Relaxed structures: MgZn7S5Se3

In MgZn7S5Se3, every Mg atom was replaced by Be, Ca or Cd. Each began in the structure of MgZn7S5Se3, and the atoms and the lattice relaxed within its symmetry.

MgZn7S5Se3 (P3m1), relaxed in r2SCAN+rVV10 (our DFT code):
{"group": "P3m1", "cell": {"a": 3.884, "c": 25.538}, "sites": [["Mg", "1a", 0, 0, 0.004], ["S", "1a", 0, 0, 0.0998], ["S", "1b", "1/3", "2/3", 0.22], ["S", "1b", "1/3", "2/3", 0.4697], ["S", "1b", "1/3", "2/3", 0.8392], ["S", "1c", "2/3", "1/3", 0.719], ["Se", "1a", 0, 0, 0.5936], ["Se", "1c", "2/3", "1/3", 0.3442], ["Se", "1c", "2/3", "1/3", 0.963], ["Zn", "1a", 0, 0, 0.498], ["Zn", "1b", "1/3", "2/3", 0.1289], ["Zn", "1b", "1/3", "2/3", 0.379], ["Zn", "1b", "1/3", "2/3", 0.7478], ["Zn", "1c", "2/3", "1/3", 0.2484], ["Zn", "1c", "2/3", "1/3", 0.6283], ["Zn", "1c", "2/3", "1/3", 0.8675]]}

MgZn7S5Se3 (P3m1), relaxed in optB88-vdW (SIESTA):
{"group": "P3m1", "cell": {"a": 3.961, "c": 25.989}, "sites": [["Mg", "1a", 0, 0, 0.0036], ["S", "1a", 0, 0, 0.0989], ["S", "1b", "1/3", "2/3", 0.2194], ["S", "1b", "1/3", "2/3", 0.4697], ["S", "1b", "1/3", "2/3", 0.8397], ["S", "1c", "2/3", "1/3", 0.7198], ["Se", "1a", 0, 0, 0.5939], ["Se", "1c", "2/3", "1/3", 0.3437], ["Se", "1c", "2/3", "1/3", 0.9639], ["Zn", "1a", 0, 0, 0.4979], ["Zn", "1b", "1/3", "2/3", 0.1283], ["Zn", "1b", "1/3", "2/3", 0.3788], ["Zn", "1b", "1/3", "2/3", 0.7484], ["Zn", "1c", "2/3", "1/3", 0.2475], ["Zn", "1c", "2/3", "1/3", 0.6289], ["Zn", "1c", "2/3", "1/3", 0.8679]]}

BeZn7S5Se3 (P3m1), relaxed in PBEsol (our DFT code):
{"group": "P3m1", "cell": {"a": 3.815, "c": 24.987}, "sites": [["Be", "1a", 0, 0, 0.0038], ["S", "1a", 0, 0, 0.0871], ["S", "1b", "1/3", "2/3", 0.2103], ["S", "1b", "1/3", "2/3", 0.4677], ["S", "1b", "1/3", "2/3", 0.8484], ["S", "1c", "2/3", "1/3", 0.7248], ["Se", "1a", 0, 0, 0.5953], ["Se", "1c", "2/3", "1/3", 0.3381], ["Se", "1c", "2/3", "1/3", 0.9766], ["Zn", "1a", 0, 0, 0.498], ["Zn", "1b", "1/3", "2/3", 0.1175], ["Zn", "1b", "1/3", "2/3", 0.3754], ["Zn", "1b", "1/3", "2/3", 0.7554], ["Zn", "1c", "2/3", "1/3", 0.2406], ["Zn", "1c", "2/3", "1/3", 0.6325], ["Zn", "1c", "2/3", "1/3", 0.8789]]}

BeZn7S5Se3 (P3m1), relaxed in r2SCAN+rVV10 (our DFT code):
{"group": "P3m1", "cell": {"a": 3.823, "c": 25.045}, "sites": [["Be", "1a", 0, 0, 0.0039], ["S", "1a", 0, 0, 0.0873], ["S", "1b", "1/3", "2/3", 0.2105], ["S", "1b", "1/3", "2/3", 0.4677], ["S", "1b", "1/3", "2/3", 0.8482], ["S", "1c", "2/3", "1/3", 0.7246], ["Se", "1a", 0, 0, 0.5952], ["Se", "1c", "2/3", "1/3", 0.3383], ["Se", "1c", "2/3", "1/3", 0.9764], ["Zn", "1a", 0, 0, 0.498], ["Zn", "1b", "1/3", "2/3", 0.1177], ["Zn", "1b", "1/3", "2/3", 0.3754], ["Zn", "1b", "1/3", "2/3", 0.7552], ["Zn", "1c", "2/3", "1/3", 0.2409], ["Zn", "1c", "2/3", "1/3", 0.6323], ["Zn", "1c", "2/3", "1/3", 0.8788]]}

CaZn7S5Se3 (P3m1), unstable to distortion according to a learned potential, relaxed in PBEsol (our DFT code):
{"group": "P3m1", "cell": {"a": 3.892, "c": 26.142}, "sites": [["Ca", "1a", 0, 0, 0.0058], ["S", "1a", 0, 0, 0.1107], ["S", "1b", "1/3", "2/3", 0.2282], ["S", "1b", "1/3", "2/3", 0.4711], ["S", "1b", "1/3", "2/3", 0.8305], ["S", "1c", "2/3", "1/3", 0.7137], ["Se", "1a", 0, 0, 0.5916], ["Se", "1c", "2/3", "1/3", 0.3489], ["Se", "1c", "2/3", "1/3", 0.9502], ["Zn", "1a", 0, 0, 0.4983], ["Zn", "1b", "1/3", "2/3", 0.1395], ["Zn", "1b", "1/3", "2/3", 0.3826], ["Zn", "1b", "1/3", "2/3", 0.7414], ["Zn", "1c", "2/3", "1/3", 0.2554], ["Zn", "1c", "2/3", "1/3", 0.6252], ["Zn", "1c", "2/3", "1/3", 0.8574]]}

CaZn7S5Se3 (P3m1), unstable to distortion according to a learned potential, relaxed in r2SCAN+rVV10 (our DFT code):
{"group": "P3m1", "cell": {"a": 3.903, "c": 26.192}, "sites": [["Ca", "1a", 0, 0, 0.0057], ["S", "1a", 0, 0, 0.1107], ["S", "1b", "1/3", "2/3", 0.2283], ["S", "1b", "1/3", "2/3", 0.4711], ["S", "1b", "1/3", "2/3", 0.8303], ["S", "1c", "2/3", "1/3", 0.7135], ["Se", "1a", 0, 0, 0.5916], ["Se", "1c", "2/3", "1/3", 0.3491], ["Se", "1c", "2/3", "1/3", 0.9502], ["Zn", "1a", 0, 0, 0.4984], ["Zn", "1b", "1/3", "2/3", 0.1397], ["Zn", "1b", "1/3", "2/3", 0.3826], ["Zn", "1b", "1/3", "2/3", 0.7413], ["Zn", "1c", "2/3", "1/3", 0.2557], ["Zn", "1c", "2/3", "1/3", 0.625], ["Zn", "1c", "2/3", "1/3", 0.8573]]}

CdZn7S5Se3 (P3m1), relaxed in PBEsol (our DFT code):
{"group": "P3m1", "cell": {"a": 3.886, "c": 25.674}, "sites": [["Cd", "1a", 0, 0, 0.0064], ["S", "1a", 0, 0, 0.1037], ["S", "1b", "1/3", "2/3", 0.2224], ["S", "1b", "1/3", "2/3", 0.47], ["S", "1b", "1/3", "2/3", 0.8364], ["S", "1c", "2/3", "1/3", 0.7173], ["Se", "1a", 0, 0, 0.5929], ["Se", "1c", "2/3", "1/3", 0.3455], ["Se", "1c", "2/3", "1/3", 0.9587], ["Zn", "1a", 0, 0, 0.4979], ["Zn", "1b", "1/3", "2/3", 0.1319], ["Zn", "1b", "1/3", "2/3", 0.38], ["Zn", "1b", "1/3", "2/3", 0.7457], ["Zn", "1c", "2/3", "1/3", 0.2504], ["Zn", "1c", "2/3", "1/3", 0.6272], ["Zn", "1c", "2/3", "1/3", 0.8641]]}

CdZn7S5Se3 (P3m1), relaxed in r2SCAN+rVV10 (our DFT code):
{"group": "P3m1", "cell": {"a": 3.893, "c": 25.744}, "sites": [["Cd", "1a", 0, 0, 0.0064], ["S", "1a", 0, 0, 0.104], ["S", "1b", "1/3", "2/3", 0.2226], ["S", "1b", "1/3", "2/3", 0.4701], ["S", "1b", "1/3", "2/3", 0.8361], ["S", "1c", "2/3", "1/3", 0.717], ["Se", "1a", 0, 0, 0.5928], ["Se", "1c", "2/3", "1/3", 0.3457], ["Se", "1c", "2/3", "1/3", 0.9584], ["Zn", "1a", 0, 0, 0.498], ["Zn", "1b", "1/3", "2/3", 0.1322], ["Zn", "1b", "1/3", "2/3", 0.38], ["Zn", "1b", "1/3", "2/3", 0.7455], ["Zn", "1c", "2/3", "1/3", 0.2507], ["Zn", "1c", "2/3", "1/3", 0.627], ["Zn", "1c", "2/3", "1/3", 0.8639]]}

CdZn7S5Se3 (P3m1), relaxed in optB88-vdW (SIESTA):
{"group": "P3m1", "cell": {"a": 3.969, "c": 26.213}, "sites": [["Cd", "1a", 0, 0, 0.0061], ["S", "1a", 0, 0, 0.1034], ["S", "1b", "1/3", "2/3", 0.2222], ["S", "1b", "1/3", "2/3", 0.4701], ["S", "1b", "1/3", "2/3", 0.8365], ["S", "1c", "2/3", "1/3", 0.7177], ["Se", "1a", 0, 0, 0.593], ["Se", "1c", "2/3", "1/3", 0.3453], ["Se", "1c", "2/3", "1/3", 0.9591], ["Zn", "1a", 0, 0, 0.4978], ["Zn", "1b", "1/3", "2/3", 0.1317], ["Zn", "1b", "1/3", "2/3", 0.3799], ["Zn", "1b", "1/3", "2/3", 0.7459], ["Zn", "1c", "2/3", "1/3", 0.2499], ["Zn", "1c", "2/3", "1/3", 0.6276], ["Zn", "1c", "2/3", "1/3", 0.8642]]}

CdZn7S5Se3 (P3m1), held on the lattice of MgZn7S5Se3, relaxed in r2SCAN (our DFT code):
{"group": "P3m1", "cell": {"a": 3.901, "c": 25.631}, "sites": [["Cd", "1a", 0, 0, 0.0062], ["S", "1a", 0, 0, 0.1041], ["S", "1b", "1/3", "2/3", 0.2227], ["S", "1b", "1/3", "2/3", 0.4702], ["S", "1b", "1/3", "2/3", 0.8362], ["S", "1c", "2/3", "1/3", 0.7172], ["Se", "1a", 0, 0, 0.5929], ["Se", "1c", "2/3", "1/3", 0.3459], ["Se", "1c", "2/3", "1/3", 0.9585], ["Zn", "1a", 0, 0, 0.4979], ["Zn", "1b", "1/3", "2/3", 0.1321], ["Zn", "1b", "1/3", "2/3", 0.3799], ["Zn", "1b", "1/3", "2/3", 0.7454], ["Zn", "1c", "2/3", "1/3", 0.2506], ["Zn", "1c", "2/3", "1/3", 0.6269], ["Zn", "1c", "2/3", "1/3", 0.8638]]}

CdZn7S5Se3 (P3m1), held on the lattice of MgZn7S5Se3, relaxed in PBEsol (our DFT code):
{"group": "P3m1", "cell": {"a": 3.876, "c": 25.515}, "sites": [["Cd", "1a", 0, 0, 0.0065], ["S", "1a", 0, 0, 0.1039], ["S", "1b", "1/3", "2/3", 0.2225], ["S", "1b", "1/3", "2/3", 0.4702], ["S", "1b", "1/3", "2/3", 0.8364], ["S", "1c", "2/3", "1/3", 0.7174], ["Se", "1a", 0, 0, 0.5929], ["Se", "1c", "2/3", "1/3", 0.3456], ["Se", "1c", "2/3", "1/3", 0.9587], ["Zn", "1a", 0, 0, 0.4978], ["Zn", "1b", "1/3", "2/3", 0.1318], ["Zn", "1b", "1/3", "2/3", 0.3799], ["Zn", "1b", "1/3", "2/3", 0.7455], ["Zn", "1c", "2/3", "1/3", 0.2503], ["Zn", "1c", "2/3", "1/3", 0.6271], ["Zn", "1c", "2/3", "1/3", 0.8639]]}

CdZn7S5Se3 (P3m1), held on the lattice of MgZn7S5Se3, relaxed in r2SCAN+rVV10 (our DFT code):
{"group": "P3m1", "cell": {"a": 3.884, "c": 25.538}, "sites": [["Cd", "1a", 0, 0, 0.0064], ["S", "1a", 0, 0, 0.1042], ["S", "1b", "1/3", "2/3", 0.2228], ["S", "1b", "1/3", "2/3", 0.4702], ["S", "1b", "1/3", "2/3", 0.8362], ["S", "1c", "2/3", "1/3", 0.7172], ["Se", "1a", 0, 0, 0.5929], ["Se", "1c", "2/3", "1/3", 0.3458], ["Se", "1c", "2/3", "1/3", 0.9584], ["Zn", "1a", 0, 0, 0.4978], ["Zn", "1b", "1/3", "2/3", 0.1321], ["Zn", "1b", "1/3", "2/3", 0.3799], ["Zn", "1b", "1/3", "2/3", 0.7453], ["Zn", "1c", "2/3", "1/3", 0.2506], ["Zn", "1c", "2/3", "1/3", 0.6269], ["Zn", "1c", "2/3", "1/3", 0.8637]]}
